Relaxed structures: AlSb

Biaxial strain was applied to AlSb in the (0001) plane. Positive strain is tensile. The atoms and the rest of the lattice relaxed, so that the only stress is the imposed one.

AlSb (P63mc), relaxed in LDA (VASP):
{"group": "P6_3mc", "cell": {"a": 4.321, "c": 7.116}, "sites": [["Al", "2b", "1/3", "2/3", 0.0006], ["Sb", "2b", "1/3", "2/3", 0.3745]]}

AlSb (P63mc), +0.75% biaxial strain in the (0001) plane, relaxed in LDA (VASP):
{"group": "P6_3mc", "cell": {"a": 4.353, "c": 7.09}, "sites": [["Al", "2b", "1/3", "2/3", 0.9997], ["Sb", "2b", "1/3", "2/3", 0.3754]]}

AlSb (P63mc), +1.5% biaxial strain in the (0001) plane, relaxed in LDA (VASP):
{"group": "P6_3mc", "cell": {"a": 4.386, "c": 7.065}, "sites": [["Al", "2b", "1/3", "2/3", 0.9989], ["Sb", "2b", "1/3", "2/3", 0.3762]]}

AlSb (P63mc), +2.25% biaxial strain in the (0001) plane, relaxed in LDA (VASP):
{"group": "P6_3mc", "cell": {"a": 4.418, "c": 7.041}, "sites": [["Al", "2b", "1/3", "2/3", 0.9981], ["Sb", "2b", "1/3", "2/3", 0.377]]}

AlSb (P63mc), +2.25% biaxial strain in the (0001) plane, other dimensions held, relaxed in LDA (VASP):
{"group": "P6_3mc", "cell": {"a": 4.418, "c": 7.116}, "sites": [["Al", "2b", "1/3", "2/3", 0.9989], ["Sb", "2b", "1/3", "2/3", 0.3762]]}
